Relaxed structures: CuTa2O6

In CuTa2O6, one Cu atom in 4 (site 2 of 2) was replaced by Li, Al or Ag. All runs used one cell of 36 atoms, in which the atoms and the lattice relaxed.

CuTa2O6 (Immm), spin-polarized, relaxed in r2SCAN:
{"group": "Immm", "cell": {"a": 7.452, "b": 7.548, "c": 7.563}, "sites": [["Cu", "2a", 0, 0, 0], ["Cu", "2c", 0, 0, 0.5], ["O", "8l", 0, 0.3039, 0.206], ["O", "8m", 0.1922, 0, 0.1775], ["O", "8n", 0.187, 0.184, 0.5], ["Ta", "8k", 0.25, 0.25, 0.25]]}

CuTa2O6 (Immm), spin-polarized, relaxed in PBEsol:
{"group": "Immm", "cell": {"a": 7.436, "b": 7.532, "c": 7.557}, "sites": [["Cu", "2a", 0, 0, 0], ["Cu", "2c", 0, 0, 0.5], ["O", "8l", 0, 0.3059, 0.2063], ["O", "8m", 0.1921, 0, 0.1762], ["O", "8n", 0.1866, 0.183, 0.5], ["Ta", "8k", 0.25, 0.25, 0.25]]}

Li substituting for Cu (site 2 of 2) in CuTa2O6 (Immm), 1 in 4, spin-polarized, relaxed in r2SCAN:
{"group": "Pmmm", "cell": {"a": 7.429, "b": 7.55, "c": 7.563}, "sites": [["Cu", "1a", 0, 0, 0], ["Cu", "1f", 0.5, 0.5, 0], ["Cu", "1h", 0.5, 0.5, 0.5], ["Li", "1c", 0, 0, 0.5], ["O", "4u", 0, 0.3014, 0.1989], ["O", "4v", 0.5, 0.1917, 0.2881], ["O", "4w", 0.1918, 0, 0.1787], ["O", "4x", 0.3097, 0.5, 0.3213], ["O", "4y", 0.3209, 0.327, 0], ["O", "4z", 0.1929, 0.1954, 0.5], ["Ta", "8A", 0.2494, 0.2495, 0.2545]]}

Li substituting for Cu (site 2 of 2) in CuTa2O6 (Immm), 1 in 4, spin-polarized, relaxed in PBEsol:
{"group": "Pmmm", "cell": {"a": 7.419, "b": 7.542, "c": 7.55}, "sites": [["Cu", "1a", 0, 0, 0], ["Cu", "1d", 0.5, 0, 0.5], ["Cu", "1h", 0.5, 0.5, 0.5], ["Li", "1e", 0, 0.5, 0], ["O", "4u", 0, 0.1997, 0.3029], ["O", "4v", 0.5, 0.2863, 0.1889], ["O", "4w", 0.3194, 0, 0.327], ["O", "4x", 0.1934, 0.5, 0.1952], ["O", "4y", 0.1902, 0.1779, 0], ["O", "4z", 0.311, 0.3226, 0.5], ["Ta", "8A", 0.2496, 0.2538, 0.2496]]}

Al substituting for Cu (site 2 of 2) in CuTa2O6 (Immm), 1 in 4, spin-polarized, relaxed in r2SCAN:
{"group": "Pmm2", "cell": {"a": 7.44, "b": 7.562, "c": 7.551}, "sites": [["Al", "1b", 0, 0.5, 0.4425], ["Cu", "1b", 0, 0.5, 0.0054], ["Cu", "1c", 0.5, 0, 0.511], ["Cu", "1c", 0.5, 0, 0.9893], ["O", "2e", 0.3009, 0, 0.6851], ["O", "2e", 0.3054, 0, 0.3288], ["O", "2f", 0.1732, 0.5, 0.2082], ["O", "2f", 0.194, 0.5, 0.8261], ["O", "2g", 0, 0.1925, 0.214], ["O", "2g", 0, 0.196, 0.7979], ["O", "2h", 0.5, 0.2996, 0.7032], ["O", "2h", 0.5, 0.3043, 0.3], ["O", "4i", 0.1749, 0.3253, 0.5015], ["O", "4i", 0.3098, 0.1934, 0.0022], ["Ta", "4i", 0.2462, 0.2539, 0.7433], ["Ta", "4i", 0.2538, 0.2424, 0.2448]]}

Al substituting for Cu (site 2 of 2) in CuTa2O6 (Immm), 1 in 4, spin-polarized, relaxed in PBEsol:
{"group": "Pmm2", "cell": {"a": 7.428, "b": 7.548, "c": 7.54}, "sites": [["Al", "1b", 0, 0.5, 0.4391], ["Cu", "1b", 0, 0.5, 0.0053], ["Cu", "1c", 0.5, 0, 0.5119], ["Cu", "1c", 0.5, 0, 0.9911], ["O", "2e", 0.3011, 0, 0.6844], ["O", "2e", 0.306, 0, 0.3307], ["O", "2f", 0.1728, 0.5, 0.2077], ["O", "2f", 0.1935, 0.5, 0.827], ["O", "2g", 0, 0.1917, 0.2142], ["O", "2g", 0, 0.1946, 0.7975], ["O", "2h", 0.5, 0.302, 0.7038], ["O", "2h", 0.5, 0.3067, 0.2992], ["O", "4i", 0.1754, 0.325, 0.5009], ["O", "4i", 0.3108, 0.1912, 0.0019], ["Ta", "4i", 0.2464, 0.2539, 0.7433], ["Ta", "4i", 0.2542, 0.2421, 0.2453]]}

Ag substituting for Cu (site 2 of 2) in CuTa2O6 (Immm), 1 in 4, spin-polarized, relaxed in r2SCAN:
{"group": "Pmmm", "cell": {"a": 7.493, "b": 7.582, "c": 7.618}, "sites": [["Ag", "1c", 0, 0, 0.5], ["Cu", "1a", 0, 0, 0], ["Cu", "1f", 0.5, 0.5, 0], ["Cu", "1h", 0.5, 0.5, 0.5], ["O", "4u", 0, 0.2999, 0.2088], ["O", "4v", 0.5, 0.1936, 0.2845], ["O", "4w", 0.1933, 0, 0.1777], ["O", "4x", 0.3117, 0.5, 0.3192], ["O", "4y", 0.3115, 0.3197, 0], ["O", "4z", 0.203, 0.1982, 0.5], ["Ta", "8A", 0.2517, 0.2511, 0.2474]]}
